Relaxed structures: Ni2HfTiO6

In Ni2HfTiO6, every Ti atom was replaced by Mn or Sn. Each began in the structure of Ni2HfTiO6, and the atoms and the lattice relaxed within its symmetry.

Ni2HfTiO6 (R3), spin-polarized, relaxed in PBE (VASP):
{"group": "R3", "cell": {"a": 5.2, "c": 13.877}, "sites": [["Hf", "3a", 0, 0, 0.1429], ["Ni", "3a", 0, 0, 0.3506], ["Ni", "3a", 0, 0, 0.6519], ["O", "9b", 0.0339, 0.3447, 0.9147], ["O", "9b", 0.0385, 0.6722, 0.4182], ["Ti", "3a", 0, 0, 0.8561]]}

Ni2HfTiO6 (R3), spin-polarized, relaxed in RPBE (SIESTA):
{"group": "R3", "cell": {"a": 5.249, "c": 14.04}, "sites": [["Hf", "3a", 0, 0, 0.1422], ["Ni", "3a", 0, 0, 0.3515], ["Ni", "3a", 0, 0, 0.6516], ["O", "9b", 0.0358, 0.3437, 0.9141], ["O", "9b", 0.0382, 0.6707, 0.4184], ["Ti", "3a", 0, 0, 0.8571]]}

Ni2HfMnO6 (R3), spin-polarized, not the ground state, relaxed in RPBE (SIESTA) (doubtful):
{"group": "R3", "cell": {"a": 5.195, "c": 13.898}, "sites": [["Hf", "3a", 0, 0, 0.8546], ["Mn", "3a", 0, 0, 0.1524], ["Ni", "3a", 0, 0, 0.3526], ["Ni", "3a", 0, 0, 0.6488], ["O", "9b", 0.006, 0.3692, 0.4179], ["O", "9b", 0.0121, 0.7122, 0.246]]}

Ni2HfSnO6 (R3), spin-polarized, relaxed in RPBE (SIESTA):
{"group": "R3", "cell": {"a": 5.383, "c": 14.242}, "sites": [["Hf", "3a", 0, 0, 0.1425], ["Ni", "3a", 0, 0, 0.3511], ["Ni", "3a", 0, 0, 0.6495], ["O", "9b", 0.0039, 0.2985, 0.2495], ["O", "9b", 0.0052, 0.7009, 0.7502], ["Sn", "3a", 0, 0, 0.8576]]}

Ni2HfMnO6 (R3), held on the lattice of Ni2HfTiO6, spin-polarized, relaxed in RPBE (SIESTA) (doubtful):
{"group": "R3", "cell": {"a": 5.249, "c": 14.041}, "sites": [["Hf", "3a", 0, 0, 0.1466], ["Mn", "3a", 0, 0, 0.8473], ["Ni", "3a", 0, 0, 0.3521], ["Ni", "3a", 0, 0, 0.6481], ["O", "9b", 0.0368, 0.3394, 0.9146], ["O", "9b", 0.0442, 0.6755, 0.4207]]}
